Relaxed structures: Nb2MnSi2

In Nb2MnSi2, one Si atom in 12 was replaced by Al, Ge or Sb. All runs used one cell of 30 atoms, in which the atoms and the lattice relaxed.

Nb2MnSi2 (P4/mbm), spin-polarized, not the ground state, relaxed in PBEsol:
{"group": "P4/mbm", "cell": {"a": 6.324, "c": 3.607}, "sites": [["Mn", "2b", 0, 0, 0.5], ["Nb", "4g", 0.1717, 0.6717, 0], ["Si", "4h", 0.1325, 0.3675, 0.5]]}

Al substituting for Si in Nb2MnSi2 (P4/mbm), 1 in 12, spin-polarized, not the ground state, relaxed in r2SCAN:
{"group": "Amm2", "cell": {"a": 10.681, "b": 9.215, "c": 9.221}, "sites": [["Al", "2a", 0, 0, 0.8692], ["Mn", "4d", 0, 0.2477, 0.25], ["Mn", "8f", 0.3341, 0.2499, 0.7499], ["Nb", "2b", 0.5, 0, 0.3268], ["Nb", "2b", 0.5, 0, 0.6738], ["Nb", "4c", 0.1671, 0, 0.3269], ["Nb", "4c", 0.1703, 0, 0.6694], ["Nb", "4e", 0.5, 0.1723, 0.9995], ["Nb", "8f", 0.1687, 0.1749, 0.002], ["Si", "2a", 0, 0, 0.1286], ["Si", "4c", 0.3319, 0, 0.8719], ["Si", "4c", 0.3336, 0, 0.1285], ["Si", "4d", 0, 0.1288, 0.5015], ["Si", "8f", 0.3346, 0.1282, 0.4996]]}

Al substituting for Si in Nb2MnSi2 (P4/mbm), 1 in 12, spin-polarized, not the ground state, relaxed in PBEsol:
{"group": "Amm2", "cell": {"a": 10.792, "b": 8.997, "c": 8.995}, "sites": [["Al", "2a", 0, 0, 0.865], ["Mn", "4d", 0, 0.2458, 0.2497], ["Mn", "8f", 0.334, 0.2498, 0.75], ["Nb", "2b", 0.5, 0, 0.3274], ["Nb", "2b", 0.5, 0, 0.6728], ["Nb", "4c", 0.1663, 0, 0.3279], ["Nb", "4c", 0.1706, 0, 0.6687], ["Nb", "4e", 0.5, 0.1717, 0.9999], ["Nb", "8f", 0.1687, 0.1736, 0.002], ["Si", "2a", 0, 0, 0.1312], ["Si", "4c", 0.3326, 0, 0.8687], ["Si", "4c", 0.3335, 0, 0.1324], ["Si", "4d", 0, 0.1325, 0.5022], ["Si", "8f", 0.3346, 0.1316, 0.4993]]}

Ge substituting for Si in Nb2MnSi2 (P4/mbm), 1 in 12, spin-polarized, not the ground state, relaxed in r2SCAN:
{"group": "Amm2", "cell": {"a": 10.695, "b": 9.201, "c": 9.211}, "sites": [["Ge", "2a", 0, 0, 0.869], ["Mn", "4d", 0, 0.2471, 0.249], ["Mn", "8f", 0.3337, 0.2498, 0.7499], ["Nb", "2b", 0.5, 0, 0.3268], ["Nb", "2b", 0.5, 0, 0.6731], ["Nb", "4c", 0.1673, 0, 0.3273], ["Nb", "4c", 0.1693, 0, 0.6707], ["Nb", "4e", 0.5, 0.1727, 0.0001], ["Nb", "8f", 0.1684, 0.1741, 0.0018], ["Si", "2a", 0, 0, 0.1307], ["Si", "4c", 0.3334, 0, 0.8717], ["Si", "4c", 0.3337, 0, 0.1288], ["Si", "4d", 0, 0.1288, 0.5002], ["Si", "8f", 0.3344, 0.1285, 0.4995]]}

Ge substituting for Si in Nb2MnSi2 (P4/mbm), 1 in 12, spin-polarized, not the ground state, relaxed in PBEsol:
{"group": "Amm2", "cell": {"a": 10.842, "b": 8.957, "c": 8.963}, "sites": [["Ge", "2a", 0, 0, 0.8655], ["Mn", "4d", 0, 0.2467, 0.2487], ["Mn", "8f", 0.3338, 0.2498, 0.7499], ["Nb", "2b", 0.5, 0, 0.3279], ["Nb", "2b", 0.5, 0, 0.6719], ["Nb", "4c", 0.1673, 0, 0.3288], ["Nb", "4c", 0.1696, 0, 0.6695], ["Nb", "4e", 0.5, 0.1715, 0.0002], ["Nb", "8f", 0.1686, 0.1727, 0.0018], ["Si", "2a", 0, 0, 0.1348], ["Si", "4c", 0.3335, 0, 0.8679], ["Si", "4c", 0.3337, 0, 0.1328], ["Si", "4d", 0, 0.1329, 0.5003], ["Si", "8f", 0.3345, 0.1324, 0.4993]]}

Sb substituting for Si in Nb2MnSi2 (P4/mbm), 1 in 12, spin-polarized, not the ground state, relaxed in r2SCAN:
{"group": "Amm2", "cell": {"a": 10.763, "b": 9.243, "c": 9.294}, "sites": [["Mn", "4d", 0, 0.241, 0.2467], ["Mn", "8f", 0.3365, 0.2492, 0.7498], ["Nb", "2b", 0.5, 0, 0.3258], ["Nb", "2b", 0.5, 0, 0.673], ["Nb", "4c", 0.1698, 0, 0.3288], ["Nb", "4c", 0.1771, 0, 0.6637], ["Nb", "4e", 0.5, 0.1713, 0.9999], ["Nb", "8f", 0.1724, 0.1762, 0.0064], ["Sb", "2a", 0, 0, 0.8644], ["Si", "2a", 0, 0, 0.1389], ["Si", "4c", 0.3338, 0, 0.8722], ["Si", "4c", 0.3344, 0, 0.1293], ["Si", "4d", 0, 0.1292, 0.5004], ["Si", "8f", 0.3377, 0.1288, 0.4978]]}

Sb substituting for Si in Nb2MnSi2 (P4/mbm), 1 in 12, spin-polarized, not the ground state, relaxed in PBEsol:
{"group": "Amm2", "cell": {"a": 10.966, "b": 8.964, "c": 8.996}, "sites": [["Mn", "4d", 0, 0.2399, 0.246], ["Mn", "8f", 0.3357, 0.2489, 0.7494], ["Nb", "2b", 0.5, 0, 0.3264], ["Nb", "2b", 0.5, 0, 0.6717], ["Nb", "4c", 0.169, 0, 0.3309], ["Nb", "4c", 0.1806, 0, 0.6628], ["Nb", "4e", 0.5, 0.1703, 0.0009], ["Nb", "8f", 0.1735, 0.1744, 0.0067], ["Sb", "2a", 0, 0, 0.8587], ["Si", "2a", 0, 0, 0.142], ["Si", "4c", 0.3344, 0, 0.1343], ["Si", "4c", 0.335, 0, 0.8693], ["Si", "4d", 0, 0.1341, 0.5015], ["Si", "8f", 0.3383, 0.1328, 0.4964]]}
